Relaxed structures: W2MoGeSi5

Biaxial strain was applied to W2MoGeSi5 in the (001) plane. Positive strain is tensile. Indices refer to the conventional cell of the ordered crystal (Cm). The atoms and the rest of the lattice relaxed, so that the only stress is the imposed one.

W2MoGeSi5 (Cm), +1% biaxial strain in the (001) plane, relaxed in r2SCAN (VASP):
{"group": "Cm", "cell": {"a": 7.949, "b": 4.613, "c": 7.901, "beta": 120.17}, "sites": [["Ge", "2a", 0.4995, 0.5, 0.3327], ["Mo", "2a", 0.0009, 0, 0.9979], ["Si", "2a", 0.1612, 0.5, 0.9959], ["Si", "2a", 0.1696, 0.5, 0.6665], ["Si", "2a", 0.3304, 0, 0.3332], ["Si", "2a", 0.3368, 0, 0.0004], ["Si", "2a", 0.4994, 0.5, 0.6714], ["W", "2a", 0.1656, 0.5, 0.3328], ["W", "2a", 0.3365, 0, 0.6693]]}

W2MoGeSi5 (Cm), +1% biaxial strain in the (001) plane, relaxed in PBEsol (VASP):
{"group": "Cm", "cell": {"a": 7.959, "b": 4.597, "c": 7.882, "beta": 120.3}, "sites": [["Ge", "2a", 0.4993, 0.5, 0.3326], ["Mo", "2a", 0.0009, 0, 0.998], ["Si", "2a", 0.1618, 0.5, 0.9961], ["Si", "2a", 0.1693, 0.5, 0.6667], ["Si", "2a", 0.3306, 0, 0.3329], ["Si", "2a", 0.3363, 0, 0.0004], ["Si", "2a", 0.4997, 0.5, 0.6712], ["W", "2a", 0.1656, 0.5, 0.3327], ["W", "2a", 0.3365, 0, 0.6692]]}

W2MoGeSi5 (Cm), +2% biaxial strain in the (001) plane, relaxed in r2SCAN (VASP):
{"group": "Cm", "cell": {"a": 8.028, "b": 4.659, "c": 7.902, "beta": 120.5}, "sites": [["Ge", "2a", 0.0002, 0, 0.6673], ["Mo", "2a", 0.4989, 0.5, 0.0021], ["Si", "2a", 0.0012, 0, 0.3287], ["Si", "2a", 0.1628, 0.5, 0.9997], ["Si", "2a", 0.17, 0.5, 0.6669], ["Si", "2a", 0.3298, 0, 0.3334], ["Si", "2a", 0.3394, 0, 0.004], ["W", "2a", 0.1633, 0.5, 0.3308], ["W", "2a", 0.3344, 0, 0.6672]]}

W2MoGeSi5 (Cm), +2% biaxial strain in the (001) plane, relaxed in PBEsol (VASP):
{"group": "Cm", "cell": {"a": 8.037, "b": 4.643, "c": 7.881, "beta": 120.63}, "sites": [["Ge", "2a", 0.4994, 0.5, 0.3326], ["Mo", "2a", 0.0011, 0, 0.998], ["Si", "2a", 0.1613, 0.5, 0.9963], ["Si", "2a", 0.1698, 0.5, 0.6668], ["Si", "2a", 0.3302, 0, 0.3329], ["Si", "2a", 0.3367, 0, 0.0003], ["Si", "2a", 0.4992, 0.5, 0.6711], ["W", "2a", 0.1656, 0.5, 0.3328], ["W", "2a", 0.3366, 0, 0.6692]]}

W2MoGeSi5 (Cm), +3% biaxial strain in the (001) plane, relaxed in r2SCAN (VASP):
{"group": "Cm", "cell": {"a": 8.107, "b": 4.704, "c": 7.902, "beta": 120.83}, "sites": [["Ge", "2a", 0.5, 0.5, 0.3327], ["Mo", "2a", 0.0013, 0, 0.998], ["Si", "2a", 0.16, 0.5, 0.9961], ["Si", "2a", 0.1707, 0.5, 0.6667], ["Si", "2a", 0.3295, 0, 0.3331], ["Si", "2a", 0.3377, 0, 0.0002], ["Si", "2a", 0.4981, 0.5, 0.6712], ["W", "2a", 0.1656, 0.5, 0.3328], ["W", "2a", 0.3369, 0, 0.6692]]}

W2MoGeSi5 (Cm), +3% biaxial strain in the (001) plane, relaxed in PBEsol (VASP):
{"group": "Cm", "cell": {"a": 8.116, "b": 4.688, "c": 7.881, "beta": 120.96}, "sites": [["Ge", "2a", 0.0004, 0, 0.6674], ["Mo", "2a", 0.4986, 0.5, 0.002], ["Si", "2a", 0.0014, 0, 0.329], ["Si", "2a", 0.163, 0.5, 0.9998], ["Si", "2a", 0.1702, 0.5, 0.6671], ["Si", "2a", 0.3297, 0, 0.333], ["Si", "2a", 0.3392, 0, 0.0037], ["W", "2a", 0.1631, 0.5, 0.3308], ["W", "2a", 0.3345, 0, 0.6672]]}

W2MoGeSi5 (Cm), +3% biaxial strain in the (001) plane, other dimensions held, relaxed in r2SCAN (VASP):
{"group": "Cm", "cell": {"a": 8.107, "b": 4.704, "c": 7.96, "beta": 120.57}, "sites": [["Ge", "2a", 0.4998, 0.5, 0.6672], ["Mo", "2a", 0.4988, 0.5, 0.0021], ["Si", "2a", 0.0019, 0, 0.3287], ["Si", "2a", 0.162, 0.5, 0.9997], ["Si", "2a", 0.1707, 0.5, 0.6668], ["Si", "2a", 0.3291, 0, 0.3335], ["Si", "2a", 0.3402, 0, 0.0041], ["W", "2a", 0.1631, 0.5, 0.3307], ["W", "2a", 0.3344, 0, 0.6672]]}

W2MoGeSi5 (Cm), +3% biaxial strain in the (001) plane, other dimensions held, relaxed in PBEsol (VASP):
{"group": "Cm", "cell": {"a": 8.116, "b": 4.688, "c": 7.943, "beta": 120.71}, "sites": [["Ge", "2a", 0.0002, 0, 0.6674], ["Mo", "2a", 0.4987, 0.5, 0.0021], ["Si", "2a", 0.0014, 0, 0.3288], ["Si", "2a", 0.1627, 0.5, 0.9997], ["Si", "2a", 0.1703, 0.5, 0.667], ["Si", "2a", 0.3296, 0, 0.3333], ["Si", "2a", 0.3394, 0, 0.0039], ["W", "2a", 0.1631, 0.5, 0.3307], ["W", "2a", 0.3345, 0, 0.6672]]}
